Relaxed structures: Hf2Nb2TiC5

One point defect at a time was put into Hf2Nb2TiC5: Nb vacancy (site 1 of 2); Hf vacancy (site 1 of 2); Hf vacancy (site 2 of 2). The perfect cell has 40 atoms. Its lattice was held, and the atoms relaxed.

A neutral Nb vacancy (site 1 of 2) in Hf2Nb2TiC5 (R3m), 40-atom cell, relaxed in r2SCAN:
{"group": "R3m", "cell": {"a": 6.387, "c": 39.071}, "sites": [["C", "3a", 0, 0, 0.0982], ["C", "3a", 0, 0, 0.3022], ["C", "3a", 0, 0, 0.5013], ["C", "3a", 0, 0, 0.6991], ["C", "3a", 0, 0, 0.8994], ["C", "9b", 0.0016, 0.5008, 0.0976], ["C", "9b", 0.0119, 0.5059, 0.4997], ["C", "9b", 0.1668, 0.3336, 0.0324], ["C", "9b", 0.1676, 0.3351, 0.6361], ["C", "9b", 0.1729, 0.3458, 0.2337], ["Hf", "3a", 0, 0, 0.6021], ["Hf", "3a", 0, 0, 0.7993], ["Hf", "9b", 0.0047, 0.5024, 0.8012], ["Hf", "9b", 0.1686, 0.3372, 0.9333], ["Nb", "3a", 0, 0, 0.3986], ["Nb", "9b", 0.0015, 0.5008, 0.2008], ["Nb", "9b", 0.1668, 0.3336, 0.7314], ["Ti", "3a", 0, 0, 0.9999], ["Ti", "9b", 0.0012, 0.5006, 0.0002]]}

A neutral Nb vacancy (site 1 of 2) in Hf2Nb2TiC5 (R3m), 40-atom cell, relaxed in PBEsol:
{"group": "R3m", "cell": {"a": 6.341, "c": 38.789}, "sites": [["C", "3a", 0, 0, 0.098], ["C", "3a", 0, 0, 0.3024], ["C", "3a", 0, 0, 0.5012], ["C", "3a", 0, 0, 0.699], ["C", "3a", 0, 0, 0.8995], ["C", "9b", 0.0012, 0.5006, 0.0977], ["C", "9b", 0.0102, 0.5051, 0.5001], ["C", "9b", 0.1668, 0.3336, 0.0322], ["C", "9b", 0.1674, 0.3347, 0.6362], ["C", "9b", 0.1719, 0.3438, 0.2335], ["Hf", "3a", 0, 0, 0.6022], ["Hf", "3a", 0, 0, 0.7991], ["Hf", "9b", 0.0037, 0.5019, 0.801], ["Hf", "9b", 0.1682, 0.3364, 0.9335], ["Nb", "3a", 0, 0, 0.3984], ["Nb", "9b", 0.001, 0.5005, 0.2007], ["Nb", "9b", 0.1668, 0.3337, 0.7314], ["Ti", "3a", 0, 0, 0.0002], ["Ti", "9b", 0.0013, 0.5007, 0.0003]]}

A neutral Hf vacancy (site 1 of 2) in Hf2Nb2TiC5 (R3m), 40-atom cell, relaxed in r2SCAN:
{"group": "R3m", "cell": {"a": 6.387, "c": 39.071}, "sites": [["C", "3a", 0, 0, 0.0979], ["C", "3a", 0, 0, 0.3021], ["C", "3a", 0, 0, 0.501], ["C", "3a", 0, 0, 0.6984], ["C", "3a", 0, 0, 0.9004], ["C", "9b", 0.0006, 0.5003, 0.5004], ["C", "9b", 0.0059, 0.503, 0.898], ["C", "9b", 0.1669, 0.3337, 0.4312], ["C", "9b", 0.1672, 0.3344, 0.0329], ["C", "9b", 0.1713, 0.3426, 0.6376], ["Hf", "3a", 0, 0, 0.7999], ["Hf", "9b", 0, 0.5, 0.7993], ["Hf", "9b", 0.0011, 0.5006, 0.6022], ["Nb", "3a", 0, 0, 0.2005], ["Nb", "3a", 0, 0, 0.3967], ["Nb", "9b", 0.0064, 0.5032, 0.202], ["Nb", "9b", 0.1667, 0.3334, 0.7309], ["Ti", "3a", 0, 0, 0.0003], ["Ti", "9b", 0.1713, 0.3427, 0.3323]]}

A neutral Hf vacancy (site 1 of 2) in Hf2Nb2TiC5 (R3m), 40-atom cell, relaxed in PBEsol:
{"group": "R3m", "cell": {"a": 6.341, "c": 38.789}, "sites": [["C", "3a", 0, 0, 0.0977], ["C", "3a", 0, 0, 0.3024], ["C", "3a", 0, 0, 0.501], ["C", "3a", 0, 0, 0.6984], ["C", "3a", 0, 0, 0.9003], ["C", "9b", 0.0002, 0.5001, 0.5006], ["C", "9b", 0.0041, 0.5021, 0.8985], ["C", "9b", 0.1668, 0.3335, 0.431], ["C", "9b", 0.1669, 0.3338, 0.0325], ["C", "9b", 0.1703, 0.3405, 0.6375], ["Hf", "3a", 0, 0, 0.7997], ["Hf", "9b", 0.0008, 0.5004, 0.6021], ["Hf", "9b", 0.1667, 0.3334, 0.1327], ["Nb", "3a", 0, 0, 0.2004], ["Nb", "3a", 0, 0, 0.397], ["Nb", "9b", 0.0001, 0.5001, 0.3975], ["Nb", "9b", 0.0054, 0.5027, 0.2019], ["Ti", "3a", 0, 0, 0.0005], ["Ti", "9b", 0.1705, 0.341, 0.3326]]}

A neutral Hf vacancy (site 2 of 2) in Hf2Nb2TiC5 (R3m), 40-atom cell, relaxed in r2SCAN:
{"group": "R3m", "cell": {"a": 6.387, "c": 39.071}, "sites": [["C", "3a", 0, 0, 0.0001], ["C", "3a", 0, 0, 0.1993], ["C", "3a", 0, 0, 0.3994], ["C", "3a", 0, 0, 0.5985], ["C", "3a", 0, 0, 0.8025], ["C", "9b", 0.0005, 0.5002, 0.8025], ["C", "9b", 0.0007, 0.5003, 0.1988], ["C", "9b", 0.0059, 0.5029, 0.5965], ["C", "9b", 0.1667, 0.3335, 0.7333], ["C", "9b", 0.1696, 0.3392, 0.3357], ["Hf", "3a", 0, 0, 0.1012], ["Hf", "9b", 0.0003, 0.5001, 0.1017], ["Hf", "9b", 0.1669, 0.3337, 0.6324], ["Nb", "3a", 0, 0, 0.7011], ["Nb", "3a", 0, 0, 0.8969], ["Nb", "9b", 0.0063, 0.5032, 0.8996], ["Nb", "9b", 0.17, 0.34, 0.0321], ["Ti", "3a", 0, 0, 0.5013], ["Ti", "9b", 0.1674, 0.3348, 0.8341]]}

A neutral Hf vacancy (site 2 of 2) in Hf2Nb2TiC5 (R3m), 40-atom cell, relaxed in PBEsol:
{"group": "R3m", "cell": {"a": 6.341, "c": 38.789}, "sites": [["C", "3a", 0, 0, 0.0003], ["C", "3a", 0, 0, 0.1991], ["C", "3a", 0, 0, 0.3995], ["C", "3a", 0, 0, 0.5982], ["C", "3a", 0, 0, 0.8027], ["C", "9b", 0.0004, 0.5002, 0.8027], ["C", "9b", 0.0005, 0.5002, 0.1988], ["C", "9b", 0.0043, 0.5021, 0.5966], ["C", "9b", 0.1667, 0.3334, 0.7332], ["C", "9b", 0.1688, 0.3376, 0.3354], ["Hf", "3a", 0, 0, 0.1013], ["Hf", "9b", 0.0004, 0.5002, 0.1017], ["Hf", "9b", 0.1668, 0.3336, 0.6324], ["Nb", "3a", 0, 0, 0.7012], ["Nb", "3a", 0, 0, 0.897], ["Nb", "9b", 0.0052, 0.5026, 0.8994], ["Nb", "9b", 0.1694, 0.3388, 0.0323], ["Ti", "3a", 0, 0, 0.5012], ["Ti", "9b", 0.1673, 0.3347, 0.8342]]}
